Relaxed structures: HfZrAsP

One point defect at a time was put into HfZrAsP: Hf-on-Zr antisite; Hf vacancy. The perfect cell has 32 atoms. Its lattice was held, and the atoms relaxed.

A neutral Hf-on-Zr antisite in HfZrAsP (P-6m2), 32-atom cell, relaxed in r2SCAN:
{"group": "P3m1", "cell": {"a": 7.474, "c": 12.63}, "sites": [["As", "1a", 0, 0, 0.5], ["As", "1b", "1/3", "2/3", 0.0002], ["As", "3d", 0.0004, 0.5002, 0.4998], ["As", "3d", 0.3317, 0.1658, 0.0009], ["Hf", "1a", 0, 0, 0.1392], ["Hf", "1b", "1/3", "2/3", 0.3623], ["Hf", "1b", "1/3", "2/3", 0.6368], ["Hf", "3d", 0.3334, 0.1667, 0.6368], ["Hf", "3d", 0.3335, 0.1668, 0.3633], ["P", "1c", "2/3", "1/3", 0.2538], ["P", "1c", "2/3", "1/3", 0.7466], ["P", "3d", 0.1655, 0.3311, 0.2528], ["P", "3d", 0.1667, 0.3334, 0.7464], ["Zr", "1a", 0, 0, 0.8605], ["Zr", "3d", 0.0002, 0.5001, 0.8607], ["Zr", "3d", 0.5001, 0.0001, 0.1397]]}

A neutral Hf-on-Zr antisite in HfZrAsP (P-6m2), 32-atom cell, relaxed in PBEsol:
{"group": "P3m1", "cell": {"a": 7.388, "c": 12.569}, "sites": [["As", "1a", 0, 0, 0.5], ["As", "1b", "1/3", "2/3", 0.0002], ["As", "3d", 0.0004, 0.5002, 0.4998], ["As", "3d", 0.3319, 0.166, 0.0007], ["Hf", "1a", 0, 0, 0.1393], ["Hf", "1b", "1/3", "2/3", 0.3621], ["Hf", "1b", "1/3", "2/3", 0.6371], ["Hf", "3d", 0.3334, 0.1667, 0.6371], ["Hf", "3d", 0.3335, 0.1668, 0.3629], ["P", "1c", "2/3", "1/3", 0.2532], ["P", "1c", "2/3", "1/3", 0.7471], ["P", "3d", 0.1657, 0.3314, 0.2524], ["P", "3d", 0.1667, 0.3334, 0.747], ["Zr", "1a", 0, 0, 0.8604], ["Zr", "3d", 0.0002, 0.5001, 0.8606], ["Zr", "3d", 0.5001, 0.0002, 0.1398]]}

A neutral Hf vacancy in HfZrAsP (P-6m2), 32-atom cell, relaxed in r2SCAN:
{"group": "P3m1", "cell": {"a": 7.474, "c": 12.63}, "sites": [["As", "1a", 0, 0, 0.5004], ["As", "1b", "1/3", "2/3", 0.0003], ["As", "3d", 0.0032, 0.5016, 0.4993], ["As", "3d", 0.3332, 0.1666, 0.0002], ["Hf", "1b", "1/3", "2/3", 0.6302], ["Hf", "3d", 0.3337, 0.1668, 0.3644], ["Hf", "3d", 0.3406, 0.1703, 0.6335], ["P", "1c", "2/3", "1/3", 0.2538], ["P", "1c", "2/3", "1/3", 0.7487], ["P", "3d", 0.1664, 0.3329, 0.7443], ["P", "3d", 0.1691, 0.3383, 0.258], ["Zr", "1a", 0, 0, 0.1375], ["Zr", "1a", 0, 0, 0.8619], ["Zr", "3d", 0.0017, 0.5008, 0.8618], ["Zr", "3d", 0.0021, 0.501, 0.1399]]}

A neutral Hf vacancy in HfZrAsP (P-6m2), 32-atom cell, relaxed in PBEsol:
{"group": "P3m1", "cell": {"a": 7.388, "c": 12.569}, "sites": [["As", "1a", 0, 0, 0.0001], ["As", "1c", "2/3", "1/3", 0.5002], ["As", "3d", 0.1634, 0.3268, 0.4979], ["As", "3d", 0.5006, 0.0012, 0.0004], ["Hf", "1a", 0, 0, 0.6322], ["Hf", "3d", 0.0001, 0.5, 0.364], ["Hf", "3d", 0.007, 0.5035, 0.6335], ["P", "1b", "1/3", "2/3", 0.2531], ["P", "1b", "1/3", "2/3", 0.7487], ["P", "3d", 0.323, 0.1615, 0.2594], ["P", "3d", 0.3345, 0.1672, 0.7446], ["Zr", "1c", "2/3", "1/3", 0.1397], ["Zr", "1c", "2/3", "1/3", 0.8615], ["Zr", "3d", 0.1657, 0.3314, 0.1395], ["Zr", "3d", 0.1659, 0.3317, 0.8613]]}
